Relaxed structures: Ti2C

The amount of B in Ti2C was varied, by putting it in place of one C atom in cells of 24 and 12 atoms. In each cell the atoms and the lattice relaxed.

B substituting for C in Ti2C (Fd-3m), 12.5% B, relaxed in PBE (VASP):
{"group": "P2/m", "cell": {"a": 6.139, "b": 6.118, "c": 8.663, "beta": 90.28}, "sites": [["B", "1d", 0.5, 0, 0], ["C", "1a", 0, 0, 0], ["C", "1f", 0, 0.5, 0.5], ["C", "1h", 0.5, 0.5, 0.5], ["C", "4o", 0.2479, 0.2501, 0.2512], ["Ti", "2m", 0.0109, 0, 0.2433], ["Ti", "2m", 0.4852, 0, 0.2499], ["Ti", "2n", 0.0117, 0.5, 0.2573], ["Ti", "2n", 0.4852, 0.5, 0.256], ["Ti", "4o", 0.2441, 0.2422, 0.0071], ["Ti", "4o", 0.2497, 0.2631, 0.494]]}

B substituting for C in Ti2C (Fd-3m), 25% B, relaxed in PBE (VASP):
{"group": "R-3m", "cell": {"a": 6.128, "c": 15.17}, "sites": [["B", "3b", 0, 0, 0.5], ["C", "9e", 0, 0.5, 0], ["Ti", "6c", 0, 0, 0.2567], ["Ti", "18h", 0.0112, 0.5056, 0.2543]]}
